Relaxed structures: MgZnGeO4

A uniaxial stress strained MgZnGeO4 along [010]. Positive strain is tensile. Indices refer to the conventional cell of the ordered crystal (I212121). On the tetragonal axes of the simpler crystal in which Mg and Zn aren't told apart, [010] is of the type <100>. The atoms and the rest of the lattice relaxed, so that the only stress is the imposed one.

MgZnGeO4 (I212121), -1.2% uniaxial strain along [010], relaxed in PBE (Quantum ESPRESSO):
{"group": "I2_12_12_1", "cell": {"a": 6.803, "b": 7.053, "c": 7.31}, "sites": [["Ge", "4a", 0.1285, 0.5, 0.25], ["Mg", "4b", 0.25, 0.1488, 0.5], ["O", "8d", 0.0152, 0.0107, 0.0459], ["O", "8d", 0.2283, 0.2896, 0.7343], ["Zn", "4c", 0, 0.25, 0.9015]]}

MgZnGeO4 (I212121), +1.2% uniaxial strain along [010], relaxed in PBE (Quantum ESPRESSO):
{"group": "I2_12_12_1", "cell": {"a": 6.758, "b": 7.225, "c": 7.228}, "sites": [["Ge", "4a", 0.1295, 0.5, 0.25], ["Mg", "4b", 0.25, 0.1474, 0.5], ["O", "8d", 0.018, 0.0142, 0.0456], ["O", "8d", 0.2285, 0.2932, 0.7323], ["Zn", "4c", 0, 0.25, 0.9032]]}

MgZnGeO4 (I212121), +2.4% uniaxial strain along [010], relaxed in PBE (Quantum ESPRESSO):
{"group": "I2_12_12_1", "cell": {"a": 6.733, "b": 7.188, "c": 7.31}, "sites": [["Ge", "4a", 0.1198, 0, 0.25], ["Mg", "4c", 0, 0.25, 0.8969], ["O", "8d", 0.0214, 0.4815, 0.0449], ["O", "8d", 0.2308, 0.2047, 0.7343], ["Zn", "4b", 0.25, 0.3458, 0.5]]}

MgZnGeO4 (I212121), +2.4% uniaxial strain along [010], other dimensions held, relaxed in PBE (Quantum ESPRESSO):
{"group": "I2_12_12_1", "cell": {"a": 6.782, "b": 7.27, "c": 7.31}, "sites": [["Ge", "4a", 0.1202, 0, 0.25], ["Mg", "4c", 0, 0.25, 0.8966], ["O", "8d", 0.023, 0.4799, 0.046], ["O", "8d", 0.2303, 0.2024, 0.733], ["Zn", "4b", 0.25, 0.3471, 0.5]]}
